Relaxed structures: RbNaPb2Cl6

In RbNaPb2Cl6, every Cl atom was replaced by F, Br or I. Each began in the structure of RbNaPb2Cl6, and the atoms and the lattice relaxed within its symmetry.

RbNaPb2Br6 (P4/mmm), held on the lattice of RbNaPb2Cl6, relaxed in LDA (GPAW):
{"group": "P4/mmm", "cell": {"a": 5.491, "c": 11.013}, "sites": [["Br", "1a", 0, 0, 0], ["Br", "1b", 0, 0, 0.5], ["Br", "4i", 0, 0.5, 0.2595], ["Na", "1d", 0.5, 0.5, 0.5], ["Pb", "2g", 0, 0, 0.2507], ["Rb", "1c", 0.5, 0.5, 0]]}
